Relaxed structures: MgCd2Se2Te

Films of MgCd2Se2Te with (11-20) faces were cut to different thicknesses. Each has the bulk's composition, and bare surfaces. Indices refer to the conventional cell of the ordered crystal (P3m1). The in-plane lattice was held at the bulk's, and all atoms relaxed.

MgCd2Se2Te (P3m1), relaxed in HSE06 (VASP):
{"group": "P3m1", "cell": {"a": 4.401, "c": 10.762}, "sites": [["Cd", "1b", "1/3", "2/3", 0.6853], ["Cd", "1c", "2/3", "1/3", 0.317], ["Mg", "1a", 0, 0, 0.9982], ["Se", "1a", 0, 0, 0.2372], ["Se", "1b", "1/3", "2/3", 0.9321], ["Te", "1c", "2/3", "1/3", 0.5802]]}

MgCd2Se2Te (P3m1), relaxed in PBEsol (VASP):
{"group": "P3m1", "cell": {"a": 4.374, "c": 10.656}, "sites": [["Cd", "1b", "1/3", "2/3", 0.6848], ["Cd", "1c", "2/3", "1/3", 0.3173], ["Mg", "1a", 0, 0, 0.9972], ["Se", "1a", 0, 0, 0.2386], ["Se", "1b", "1/3", "2/3", 0.9318], ["Te", "1c", "2/3", "1/3", 0.5804]]}

The (11-20) surface of MgCd2Se2Te (P3m1), 4.4 Å film, relaxed in HSE06 (VASP):
12
Lattice="10.7624 0 0 0 7.6224 0 0 0 15.1872" pbc="T T F"
Te 4.62 6.559 6.05
Se 8.286 3.969 6.373
Se 0.957 1.491 6.477
Cd 7.114 6.148 7.198
Cd 3.4 1.109 7.286
Mg 10.601 3.59 7.287
Cd 3.4 4.92 7.901
Mg 10.601 7.401 7.9
Cd 7.114 2.337 7.989
Se 0.957 5.302 8.71
Se 8.286 0.158 8.814
Te 4.62 2.748 9.138

The (11-20) surface of MgCd2Se2Te (P3m1), 4.4 Å film, relaxed in PBEsol (VASP):
12
Lattice="10.6565 0 0 0 7.5765 0 0 0 15.1872" pbc="T T F"
Te 4.573 6.516 6.056
Se 0.955 1.467 6.425
Se 8.201 3.974 6.357
Cd 7.041 6.133 7.224
Cd 3.365 1.096 7.294
Mg 10.499 3.543 7.319
Cd 3.365 4.884 7.893
Mg 10.499 7.332 7.868
Cd 7.041 2.345 7.963
Se 8.201 0.186 8.831
Se 0.955 5.255 8.762
Te 4.573 2.728 9.131

The (11-20) surface of MgCd2Se2Te (P3m1), 4.4 Å film, relaxed in r2SCAN (VASP):
12
Lattice="10.7537 0 0 0 7.6142 0 0 0 15.1872" pbc="T T F"
Te 4.618 6.56 6.034
Se 8.278 3.961 6.368
Se 0.962 1.496 6.483
Cd 7.1 6.136 7.204
Cd 3.402 1.104 7.304
Mg 10.59 3.587 7.293
Cd 3.402 4.911 7.883
Mg 10.59 7.394 7.894
Cd 7.1 2.329 7.983
Se 0.962 5.303 8.704
Se 8.278 0.154 8.819
Te 4.618 2.752 9.153

The (11-20) surface of MgCd2Se2Te (P3m1), 6.6 Å film, relaxed in HSE06 (VASP):
18
Lattice="10.7624 0 0 0 7.6224 0 0 0 17.3744" pbc="T T F"
Te 4.464 6.291 6.134
Se 8.248 3.848 6.394
Se 0.771 1.349 6.507
Cd 3.316 1.072 6.837
Cd 7.123 6.131 6.897
Mg 10.68 3.667 6.958
Se 8.224 0.107 8.687
Mg 0.061 0.154 8.687
Te 4.637 2.682 8.687
Cd 7.498 2.718 8.687
Se 0.913 5.268 8.687
Cd 3.634 5.335 8.687
Mg 10.68 3.667 10.416
Cd 3.316 1.072 10.538
Cd 7.123 6.131 10.478
Se 0.771 1.349 10.867
Se 8.248 3.848 10.98
Te 4.464 6.291 11.24

The (11-20) surface of MgCd2Se2Te (P3m1), 6.6 Å film, relaxed in PBEsol (VASP):
18
Lattice="10.6565 0 0 0 7.5765 0 0 0 17.3744" pbc="T T F"
Te 4.414 6.25 6.145
Se 8.142 3.816 6.384
Se 0.764 1.319 6.482
Cd 3.286 1.055 6.894
Cd 7.041 6.082 6.95
Mg 10.577 3.638 6.971
Se 8.139 0.13 8.687
Mg 0.08 0.166 8.687
Te 4.604 2.692 8.687
Cd 7.44 2.729 8.687
Se 0.921 5.245 8.687
Cd 3.613 5.33 8.687
Mg 10.577 3.638 10.404
Cd 7.041 6.082 10.425
Cd 3.286 1.055 10.48
Se 0.764 1.319 10.893
Se 8.142 3.816 10.991
Te 4.414 6.25 11.23

The (11-20) surface of MgCd2Se2Te (P3m1), 6.6 Å film, relaxed in r2SCAN (VASP):
18
Lattice="10.7537 0 0 0 7.6142 0 0 0 17.3744" pbc="T T F"
Te 4.455 6.283 6.124
Se 8.244 3.845 6.384
Se 0.768 1.342 6.509
Cd 3.31 1.066 6.86
Cd 7.106 6.116 6.918
Mg 10.675 3.663 6.955
Mg 0.06 0.146 8.687
Se 8.218 0.115 8.687
Te 4.645 2.691 8.687
Cd 7.506 2.729 8.687
Se 0.913 5.259 8.687
Cd 3.636 5.348 8.687
Mg 10.675 3.663 10.42
Cd 3.31 1.066 10.514
Cd 7.106 6.116 10.456
Se 0.768 1.342 10.865
Se 8.244 3.845 10.99
Te 4.455 6.283 11.25

The (11-20) surface of MgCd2Se2Te (P3m1), 8.7 Å film, relaxed in HSE06 (VASP):
24
Lattice="10.7624 0 0 0 7.6224 0 0 0 19.5616" pbc="T T F"
Te 4.516 6.333 6.004
Se 8.23 3.852 6.372
Se 0.775 1.34 6.504
Cd 3.305 1.014 6.918
Cd 7.097 6.101 7.027
Mg 10.606 3.594 7.126
Cd 3.536 5.241 8.399
Cd 7.391 2.611 8.524
Mg 0.066 0.095 8.603
Se 8.241 0.071 8.77
Te 4.565 2.641 8.767
Se 0.867 5.22 8.786
Se 0.867 1.408 10.776
Se 8.241 3.882 10.791
Te 4.565 6.452 10.795
Mg 0.066 3.906 10.958
Cd 7.391 6.422 11.038
Cd 3.536 1.43 11.162
Mg 10.606 7.405 12.435
Cd 7.097 2.29 12.535
Cd 3.305 4.825 12.644
Se 0.775 5.151 13.058
Se 8.23 0.041 13.189
Te 4.516 2.522 13.557

The (11-20) surface of MgCd2Se2Te (P3m1), 8.7 Å film, relaxed in PBEsol (VASP):
24
Lattice="10.6565 0 0 0 7.5765 0 0 0 19.5616" pbc="T T F"
Te 4.476 6.295 6.02
Se 8.126 3.827 6.374
Se 0.769 1.316 6.468
Cd 3.269 0.987 6.98
Cd 7.014 6.053 7.094
Mg 10.495 3.553 7.175
Cd 3.515 5.222 8.402
Cd 7.316 2.611 8.53
Mg 0.082 0.099 8.587
Se 8.155 0.089 8.792
Te 4.519 2.637 8.787
Se 0.874 5.194 8.813
Se 0.874 1.406 10.748
Se 8.155 3.877 10.77
Te 4.519 6.425 10.775
Mg 0.082 3.887 10.975
Cd 7.316 6.399 11.032
Cd 3.515 1.434 11.16
Mg 10.495 7.341 12.386
Cd 7.014 2.265 12.467
Cd 3.269 4.775 12.581
Se 0.769 5.104 13.094
Se 8.126 0.039 13.187
Te 4.476 2.507 13.541

The (11-20) surface of MgCd2Se2Te (P3m1), 8.7 Å film, relaxed in r2SCAN (VASP):
24
Lattice="10.7537 0 0 0 7.6142 0 0 0 19.5616" pbc="T T F"
Te 4.513 6.324 5.99
Se 8.223 3.849 6.365
Se 0.775 1.334 6.508
Cd 3.301 0.998 6.945
Mg 10.598 3.589 7.123
Cd 7.077 6.084 7.054
Cd 3.534 5.248 8.393
Cd 7.389 2.616 8.523
Mg 0.069 0.093 8.608
Se 8.238 0.076 8.775
Te 4.565 2.647 8.773
Se 0.865 5.213 8.785
Se 0.865 1.406 10.777
Se 8.238 3.883 10.787
Te 4.565 6.454 10.789
Mg 0.069 3.9 10.954
Cd 7.389 6.423 11.038
Cd 3.534 1.441 11.168
Mg 10.598 7.396 12.438
Cd 7.077 2.277 12.507
Cd 3.301 4.805 12.617
Se 0.775 5.141 13.054
Se 8.223 0.042 13.197
Te 4.513 2.517 13.571
